Relaxed structures: Ti7NiSi8

In Ti7NiSi8, every Ti atom was replaced by Zr or Nb. Each began in the structure of Ti7NiSi8, and the atoms and the lattice relaxed within its symmetry.

Zr7NiSi8 (Pm), relaxed in PBEsol (VASP):
{"group": "Pm", "cell": {"a": 6.825, "b": 3.736, "c": 10.599, "beta": 90.37}, "sites": [["Ni", "1a", 0.6769, 0, 0.3547], ["Si", "1a", 0.0428, 0, 0.1838], ["Si", "1a", 0.0471, 0, 0.6793], ["Si", "1a", 0.5433, 0, 0.5634], ["Si", "1a", 0.5519, 0, 0.0702], ["Si", "1b", 0.461, 0.5, 0.9289], ["Si", "1b", 0.4679, 0.5, 0.4241], ["Si", "1b", 0.9102, 0.5, 0.3113], ["Si", "1b", 0.9618, 0.5, 0.8161], ["Zr", "1a", 0.1609, 0, 0.4346], ["Zr", "1a", 0.1782, 0, 0.9398], ["Zr", "1a", 0.6748, 0, 0.8085], ["Zr", "1b", 0.3296, 0.5, 0.6804], ["Zr", "1b", 0.3343, 0.5, 0.1871], ["Zr", "1b", 0.8267, 0.5, 0.5621], ["Zr", "1b", 0.8329, 0.5, 0.0556]]}

Nb7NiSi8 (Pm), relaxed in PBEsol (VASP):
{"group": "Pm", "cell": {"a": 6.394, "b": 3.697, "c": 10.002, "beta": 91.53}, "sites": [["Nb", "1a", 0.1714, 0, 0.0594], ["Nb", "1a", 0.1965, 0, 0.5662], ["Nb", "1a", 0.6766, 0, 0.1839], ["Nb", "1b", 0.3069, 0.5, 0.8136], ["Nb", "1b", 0.3343, 0.5, 0.3132], ["Nb", "1b", 0.8225, 0.5, 0.9328], ["Nb", "1b", 0.8295, 0.5, 0.4254], ["Ni", "1a", 0.6596, 0, 0.7117], ["Si", "1a", 0.0268, 0, 0.8092], ["Si", "1a", 0.0537, 0, 0.3205], ["Si", "1a", 0.5389, 0, 0.9236], ["Si", "1a", 0.5518, 0, 0.4362], ["Si", "1b", 0.4554, 0.5, 0.0673], ["Si", "1b", 0.4987, 0.5, 0.5887], ["Si", "1b", 0.917, 0.5, 0.6718], ["Si", "1b", 0.9605, 0.5, 0.1766]]}

Zr7NiSi8 (Pm), held on the lattice of Ti7NiSi8, relaxed in r2SCAN (VASP):
{"group": "Pm", "cell": {"a": 6.374, "b": 3.635, "c": 9.978, "beta": 92.14}, "sites": [["Ni", "1a", 0.6573, 0, 0.7097], ["Si", "1a", 0.0117, 0, 0.8059], ["Si", "1a", 0.0611, 0, 0.3162], ["Si", "1a", 0.5331, 0, 0.9243], ["Si", "1a", 0.5618, 0, 0.4438], ["Si", "1b", 0.4523, 0.5, 0.0648], ["Si", "1b", 0.5114, 0.5, 0.5895], ["Si", "1b", 0.906, 0.5, 0.674], ["Si", "1b", 0.9657, 0.5, 0.1786], ["Zr", "1a", 0.1672, 0, 0.0534], ["Zr", "1a", 0.1939, 0, 0.5664], ["Zr", "1a", 0.674, 0, 0.1862], ["Zr", "1b", 0.3033, 0.5, 0.8094], ["Zr", "1b", 0.3452, 0.5, 0.3186], ["Zr", "1b", 0.8139, 0.5, 0.9334], ["Zr", "1b", 0.8423, 0.5, 0.4257]]}

Zr7NiSi8 (Pm), held on the lattice of Ti7NiSi8, relaxed in PBEsol (VASP):
{"group": "Pm", "cell": {"a": 6.315, "b": 3.627, "c": 9.928, "beta": 92.19}, "sites": [["Ni", "1a", 0.6577, 0, 0.7083], ["Si", "1a", 0.0133, 0, 0.8071], ["Si", "1a", 0.0618, 0, 0.3166], ["Si", "1a", 0.5333, 0, 0.924], ["Si", "1a", 0.5624, 0, 0.4432], ["Si", "1b", 0.4518, 0.5, 0.0658], ["Si", "1b", 0.5084, 0.5, 0.5892], ["Si", "1b", 0.9068, 0.5, 0.6737], ["Si", "1b", 0.965, 0.5, 0.1779], ["Zr", "1a", 0.1668, 0, 0.0539], ["Zr", "1a", 0.1924, 0, 0.5668], ["Zr", "1a", 0.6739, 0, 0.1863], ["Zr", "1b", 0.3037, 0.5, 0.8096], ["Zr", "1b", 0.3457, 0.5, 0.319], ["Zr", "1b", 0.8141, 0.5, 0.9331], ["Zr", "1b", 0.8429, 0.5, 0.4255]]}
